Relaxed structures: W2TaReS8

A uniaxial stress strained W2TaReS8 along [11-20]. Positive strain is tensile. The atoms and the rest of the lattice relaxed, so that the only stress is the imposed one.

W2TaReS8 (P-6m2), spin-polarized, unstable to distortion according to a learned potential, relaxed in r2SCAN+D3(BJ):
{"group": "P-6m2", "cell": {"a": 3.223, "c": 24.394}, "sites": [["Re", "1e", "2/3", "1/3", 0], ["S", "2h", "1/3", "2/3", 0.0609], ["S", "2h", "1/3", "2/3", 0.4352], ["S", "2i", "2/3", "1/3", 0.1848], ["S", "2i", "2/3", "1/3", 0.3112], ["Ta", "1f", "2/3", "1/3", 0.5], ["W", "2h", "1/3", "2/3", 0.2479]]}

W2TaReS8 (P-6m2), -2% uniaxial strain along [11-20], spin-polarized, relaxed in PBE+D3(BJ):
{"group": "Amm2", "cell": {"a": 23.922, "b": 3.142, "c": 5.588}, "sites": [["Re", "2a", 0, 0, 0.333], ["S", "4c", 0.0635, 0, 0.6633], ["S", "4c", 0.1827, 0, 0.3358], ["S", "4c", 0.3135, 0, 0.3357], ["S", "4c", 0.4329, 0, 0.6646], ["Ta", "2b", 0.5, 0, 0.3333], ["W", "4c", 0.248, 0, 0.6676]]}

W2TaReS8 (P-6m2), -1% uniaxial strain along [11-20], spin-polarized, relaxed in PBE+D3(BJ):
{"group": "Amm2", "cell": {"a": 23.896, "b": 3.174, "c": 5.571}, "sites": [["Re", "2a", 0, 0, 0.3332], ["S", "4c", 0.0633, 0, 0.6649], ["S", "4c", 0.1827, 0, 0.3346], ["S", "4c", 0.3133, 0, 0.3346], ["S", "4c", 0.433, 0, 0.6656], ["Ta", "2b", 0.5, 0, 0.3333], ["W", "4c", 0.2479, 0, 0.6671]]}

W2TaReS8 (P-6m2), -1% uniaxial strain along [11-20], spin-polarized, relaxed in r2SCAN+D3(BJ):
{"group": "Amm2", "cell": {"a": 24.421, "b": 3.191, "c": 5.607}, "sites": [["Re", "2a", 0, 0, 0.3331], ["S", "4c", 0.0611, 0, 0.6641], ["S", "4c", 0.1848, 0, 0.3348], ["S", "4c", 0.3114, 0, 0.3348], ["S", "4c", 0.4351, 0, 0.6657], ["Ta", "2b", 0.5, 0, 0.3333], ["W", "4c", 0.2481, 0, 0.6674]]}

W2TaReS8 (P-6m2), +1% uniaxial strain along [11-20], spin-polarized, relaxed in PBE+D3(BJ):
{"group": "Amm2", "cell": {"a": 23.853, "b": 3.238, "c": 5.533}, "sites": [["Re", "2a", 0, 0, 0.6666], ["S", "4c", 0.0628, 0, 0.3316], ["S", "4c", 0.1828, 0, 0.6679], ["S", "4c", 0.313, 0, 0.6679], ["S", "4c", 0.4332, 0, 0.3322], ["Ta", "2b", 0.5, 0, 0.6666], ["W", "4c", 0.2478, 0, 0.3337]]}

W2TaReS8 (P-6m2), +1% uniaxial strain along [11-20], spin-polarized, relaxed in r2SCAN+D3(BJ):
{"group": "Amm2", "cell": {"a": 24.372, "b": 3.255, "c": 5.561}, "sites": [["Re", "2a", 0, 0, 0.6657], ["S", "4c", 0.0607, 0, 0.3307], ["S", "4c", 0.1848, 0, 0.6685], ["S", "4c", 0.3111, 0, 0.6685], ["S", "4c", 0.4352, 0, 0.3318], ["Ta", "2b", 0.5, 0, 0.6662], ["W", "4c", 0.2478, 0, 0.3345]]}

W2TaReS8 (P-6m2), +2% uniaxial strain along [11-20], spin-polarized, relaxed in PBE+D3(BJ):
{"group": "Amm2", "cell": {"a": 23.835, "b": 3.27, "c": 5.514}, "sites": [["Re", "2a", 0, 0, 0.6665], ["S", "4c", 0.0626, 0, 0.33], ["S", "4c", 0.1828, 0, 0.6691], ["S", "4c", 0.3128, 0, 0.6691], ["S", "4c", 0.4333, 0, 0.3311], ["Ta", "2b", 0.5, 0, 0.6665], ["W", "4c", 0.2477, 0, 0.3341]]}

W2TaReS8 (P-6m2), +2% uniaxial strain along [11-20], spin-polarized, relaxed in r2SCAN+D3(BJ):
{"group": "Amm2", "cell": {"a": 24.351, "b": 3.288, "c": 5.539}, "sites": [["Re", "2a", 0, 0, 0.6653], ["S", "4c", 0.0606, 0, 0.3288], ["S", "4c", 0.1848, 0, 0.6701], ["S", "4c", 0.3109, 0, 0.6701], ["S", "4c", 0.4353, 0, 0.3303], ["Ta", "2b", 0.5, 0, 0.6656], ["W", "4c", 0.2478, 0, 0.3353]]}

W2TaReS8 (P-6m2), +2% uniaxial strain along [11-20], other dimensions held, spin-polarized, relaxed in PBE+D3(BJ):
{"group": "Amm2", "cell": {"a": 23.872, "b": 3.27, "c": 5.553}, "sites": [["Re", "2a", 0, 0, 0.6664], ["S", "4c", 0.0622, 0, 0.3306], ["S", "4c", 0.183, 0, 0.6687], ["S", "4c", 0.3125, 0, 0.6687], ["S", "4c", 0.4335, 0, 0.3315], ["Ta", "2b", 0.5, 0, 0.6663], ["W", "4c", 0.2477, 0, 0.3342]]}

W2TaReS8 (P-6m2), +2% uniaxial strain along [11-20], other dimensions held, spin-polarized, relaxed in r2SCAN+D3(BJ):
{"group": "Amm2", "cell": {"a": 24.396, "b": 3.288, "c": 5.583}, "sites": [["Re", "2a", 0, 0, 0.6661], ["S", "4c", 0.0602, 0, 0.3306], ["S", "4c", 0.185, 0, 0.6686], ["S", "4c", 0.3106, 0, 0.6686], ["S", "4c", 0.4356, 0, 0.3317], ["Ta", "2b", 0.5, 0, 0.6664], ["W", "4c", 0.2478, 0, 0.3342]]}
